Relaxed structures: TaW

A uniaxial stress strained TaW along [100]. Positive strain is tensile. Indices refer to the conventional cell of the ordered crystal (P2/m). On the cubic axes of the simpler crystal in which Ta and W aren't told apart, [100] is of the type <111>. The atoms and the rest of the lattice relaxed, so that the only stress is the imposed one.

TaW (P2/m), -0.5% uniaxial strain along [100], relaxed in r2SCAN:
{"group": "P2/m", "cell": {"a": 2.8, "b": 4.575, "c": 10.514, "beta": 94.52}, "sites": [["Ta", "1b", 0, 0.5, 0], ["Ta", "1h", 0.5, 0.5, 0.5], ["Ta", "2m", 0.3858, 0, 0.129], ["W", "2m", 0.1187, 0, 0.3768], ["W", "2n", 0.2384, 0.5, 0.746]]}

TaW (P2/m), -0.5% uniaxial strain along [100], relaxed in PBEsol:
{"group": "P2/m", "cell": {"a": 2.782, "b": 4.543, "c": 10.478, "beta": 94.7}, "sites": [["Ta", "1b", 0, 0.5, 0], ["Ta", "1h", 0.5, 0.5, 0.5], ["Ta", "2m", 0.3832, 0, 0.129], ["W", "2m", 0.1195, 0, 0.3767], ["W", "2n", 0.2412, 0.5, 0.7461]]}

TaW (P2/m), +0.5% uniaxial strain along [100], relaxed in r2SCAN:
{"group": "P2/m", "cell": {"a": 2.829, "b": 4.555, "c": 10.484, "beta": 94.67}, "sites": [["Ta", "1b", 0, 0.5, 0], ["Ta", "1h", 0.5, 0.5, 0.5], ["Ta", "2m", 0.3857, 0, 0.129], ["W", "2m", 0.1187, 0, 0.3768], ["W", "2n", 0.2386, 0.5, 0.7459]]}

TaW (P2/m), +0.5% uniaxial strain along [100], relaxed in PBEsol:
{"group": "P2/m", "cell": {"a": 2.81, "b": 4.522, "c": 10.452, "beta": 94.8}, "sites": [["Ta", "1b", 0, 0.5, 0], ["Ta", "1h", 0.5, 0.5, 0.5], ["Ta", "2m", 0.3832, 0, 0.1291], ["W", "2m", 0.1195, 0, 0.3768], ["W", "2n", 0.2412, 0.5, 0.746]]}

TaW (P2/m), +1% uniaxial strain along [100], relaxed in r2SCAN:
{"group": "P2/m", "cell": {"a": 2.843, "b": 4.544, "c": 10.472, "beta": 94.74}, "sites": [["Ta", "1b", 0, 0.5, 0], ["Ta", "1h", 0.5, 0.5, 0.5], ["Ta", "2m", 0.3856, 0, 0.1291], ["W", "2m", 0.1187, 0, 0.3769], ["W", "2n", 0.2387, 0.5, 0.7458]]}

TaW (P2/m), +1% uniaxial strain along [100], relaxed in PBEsol:
{"group": "P2/m", "cell": {"a": 2.824, "b": 4.511, "c": 10.44, "beta": 94.86}, "sites": [["Ta", "1b", 0, 0.5, 0], ["Ta", "1h", 0.5, 0.5, 0.5], ["Ta", "2m", 0.383, 0, 0.1291], ["W", "2m", 0.1195, 0, 0.3768], ["W", "2n", 0.2413, 0.5, 0.7459]]}

TaW (P2/m), +1% uniaxial strain along [100], other dimensions held, relaxed in r2SCAN:
{"group": "P2/m", "cell": {"a": 2.843, "b": 4.565, "c": 10.499, "beta": 94.65}, "sites": [["Ta", "1b", 0, 0.5, 0], ["Ta", "1h", 0.5, 0.5, 0.5], ["Ta", "2m", 0.3861, 0, 0.1291], ["W", "2m", 0.1185, 0, 0.3769], ["W", "2n", 0.2382, 0.5, 0.7458]]}

TaW (P2/m), +1% uniaxial strain along [100], other dimensions held, relaxed in PBEsol:
{"group": "P2/m", "cell": {"a": 2.824, "b": 4.532, "c": 10.465, "beta": 94.8}, "sites": [["Ta", "1b", 0, 0.5, 0], ["Ta", "1h", 0.5, 0.5, 0.5], ["Ta", "2m", 0.3835, 0, 0.1292], ["W", "2m", 0.1193, 0, 0.3768], ["W", "2n", 0.2409, 0.5, 0.7459]]}
